YGaGe (P-62m)

YGaGe was derived from YGaPb (P-62m; itself made from PrPdPb by substitution) by replacing Pb by Ge.

Method
Structure relaxed by PBEsol in the program VASP. Relaxed separately: the machine-learned potential PET-OMAD-S.

Computing times, on virtual CPUs of a shared server
Method | k-points | One run
PBEsol (VASP) | 5×5×8 | 4.3 min on 1 CPU
PET-OMAD-S | n/a | under 1 s on 1 CPU
One run is the wall time to compute the 9-atom cell from scratch, at fixed geometry with those k-points, plus any analysis of its bands, orbitals and charges, which differs between methods.

A machine-learned potential finds that this structure, once disturbed, distorts and gains at least 109 meV per atom. The density of states is a broadened average over interpolated bands, and can be 20% or more from the value at the Fermi level itself. In a related crystal, the density of states at E_F still moved on a denser k-mesh.

Properties
Property | PBEsol | PET-OMAD-S
Formation energy (eV/atom) | −0.593 | −0.590
Volume per atom (Å³) | 20.03 | 20.19
Bulk modulus (GPa) | n/a | 70
Density of states at E_F (states/eV per atom) | 0.35 | n/a

It has no band gap in PBEsol.

Stability
At 0 K, PET-OMAD-S finds it unstable, with imaginary vibration at the zone centre (down to 57i cm⁻¹).

Structure
The crystal is hexagonal, P-62m (No. 189), with a = 7.157 Å, c = 4.064 Å. Its sites are Ga 2c (1/3, 2/3, 0), 1b (0, 0, 1/2); Y 3g (0, 0.6190, 1/2); Ge 3f (0, 0.2849, 0).